Relaxed structures: YCo4Sn2Ge4

Films of YCo4Sn2Ge4 were cut with (001) or (100) faces. Each has the bulk's composition, and bare surfaces. Indices refer to the conventional cell of the ordered crystal (I-42m). The in-plane lattice was held at the bulk's, and all atoms relaxed.

YCo4Sn2Ge4 (I-42m), relaxed in PBEsol:
{"group": "I-42m", "cell": {"a": 6.506, "c": 8.316}, "sites": [["Co", "8i", 0.1646, 0.1646, 0.4073], ["Ge", "8i", 0.1774, 0.1774, 0.698], ["Sn", "4c", 0, 0.5, 0], ["Y", "2a", 0, 0, 0]]}

The (001) surface of YCo4Sn2Ge4 (I-42m), 12.5 Å film, relaxed in r2SCAN:
33
Lattice="6.5413 0 0 0 6.5413 0 0 0 24.6081" pbc="T T F"
Ge 5.592 0.95 6.328
Ge 0.95 5.592 6.328
Co 1.108 1.108 7.543
Co 5.433 5.433 7.543
Sn 3.271 0 7.705
Sn 0 3.271 7.705
Y 3.271 3.271 8.211
Co 5.551 0.991 8.947
Co 0.991 5.551 8.947
Ge 1.217 1.217 9.795
Ge 5.325 5.325 9.795
Ge 4.477 2.064 10.64
Ge 2.064 4.477 10.64
Co 2.235 2.235 11.525
Co 4.307 4.307 11.525
Y 0 0 12.304
Sn 3.271 0 12.304
Sn 0 3.271 12.304
Co 4.307 2.235 13.083
Co 2.235 4.307 13.083
Ge 2.064 2.064 13.968
Ge 4.477 4.477 13.968
Ge 5.325 1.217 14.813
Ge 1.217 5.325 14.813
Co 0.991 0.991 15.661
Co 5.551 5.551 15.661
Y 3.271 3.271 16.397
Sn 3.271 0 16.903
Sn 0 3.271 16.903
Co 5.433 1.108 17.065
Co 1.108 5.433 17.065
Ge 0.95 0.95 18.28
Ge 5.592 5.592 18.28

The (001) surface of YCo4Sn2Ge4 (I-42m), 12.5 Å film, relaxed in PBEsol:
33
Lattice="6.5063 0 0 0 6.5063 0 0 0 24.6081" pbc="T T F"
Ge 5.544 0.962 6.323
Ge 0.962 5.544 6.323
Co 1.085 1.085 7.548
Co 5.422 5.422 7.548
Sn 3.253 0 7.757
Sn 0 3.253 7.757
Y 3.253 3.253 8.213
Co 5.511 0.996 8.944
Co 0.996 5.511 8.944
Ge 1.211 1.211 9.806
Ge 5.295 5.295 9.806
Ge 4.45 2.057 10.635
Ge 2.057 4.45 10.635
Co 2.225 2.225 11.535
Co 4.281 4.281 11.535
Y 0 0 12.304
Sn 3.253 0 12.304
Sn 0 3.253 12.304
Co 4.281 2.225 13.073
Co 2.225 4.281 13.073
Ge 2.057 2.057 13.974
Ge 4.45 4.45 13.974
Ge 5.295 1.211 14.802
Ge 1.211 5.295 14.802
Co 0.996 0.996 15.664
Co 5.511 5.511 15.664
Y 3.253 3.253 16.395
Sn 3.253 0 16.851
Sn 0 3.253 16.851
Co 5.422 1.085 17.06
Co 1.085 5.422 17.06
Ge 0.962 0.962 18.286
Ge 5.544 5.544 18.286

The (100) surface of YCo4Sn2Ge4 (I-42m), 9.8 Å film, relaxed in r2SCAN:
33
Lattice="6.5413 0 0 0 8.3515 0 0 0 21.8146" pbc="T T F"
Ge 2.261 1.686 6.503
Ge 4.28 6.666 6.503
Co 4.258 0.695 6.803
Co 2.283 7.657 6.803
Sn 0 0 7.241
Sn 0 4.176 7.431
Y 3.271 4.176 7.737
Co 2.198 0.765 8.749
Co 4.344 7.586 8.749
Ge 4.538 1.637 8.835
Ge 2.003 6.714 8.835
Ge 1.128 2.538 9.69
Ge 5.413 5.813 9.69
Co 5.481 3.437 9.838
Co 1.061 4.915 9.838
Y 0 0 10.907
Sn 3.271 0 10.907
Sn 3.271 4.176 10.907
Co 1.061 3.437 11.977
Co 5.481 4.915 11.977
Ge 5.413 2.538 12.125
Ge 1.128 5.813 12.125
Ge 2.003 1.637 12.979
Ge 4.538 6.714 12.979
Co 4.344 0.765 13.065
Co 2.198 7.586 13.065
Y 3.271 4.176 14.078
Sn 0 4.176 14.384
Sn 0 0 14.573
Co 2.283 0.695 15.012
Co 4.258 7.657 15.012
Ge 4.28 1.686 15.312
Ge 2.261 6.666 15.312

The (100) surface of YCo4Sn2Ge4 (I-42m), 9.8 Å film, relaxed in PBEsol:
33
Lattice="6.5063 0 0 0 8.3158 0 0 0 21.8146" pbc="T T F"
Ge 2.228 1.69 6.527
Ge 4.278 6.626 6.527
Co 4.232 0.703 6.807
Co 2.274 7.613 6.807
Sn 0 0 7.305
Sn 0 4.158 7.425
Y 3.253 4.158 7.761
Co 2.187 0.749 8.761
Ge 4.503 1.646 8.845
Ge 2.003 6.67 8.845
Co 4.32 7.566 8.761
Ge 1.121 2.517 9.694
Ge 5.385 5.799 9.694
Co 5.454 3.432 9.843
Co 1.052 4.883 9.843
Y 0 0 10.907
Sn 3.253 0 10.907
Sn 3.253 4.158 10.907
Co 1.052 3.432 11.972
Co 5.454 4.883 11.972
Ge 5.385 2.517 12.121
Ge 1.121 5.799 12.121
Ge 2.003 1.646 12.97
Ge 4.503 6.67 12.97
Co 4.32 0.749 13.054
Co 2.187 7.566 13.054
Y 3.253 4.158 14.053
Sn 0 4.158 14.389
Sn 0 0 14.509
Co 2.274 0.703 15.007
Co 4.232 7.613 15.007
Ge 4.278 1.69 15.288
Ge 2.228 6.626 15.288
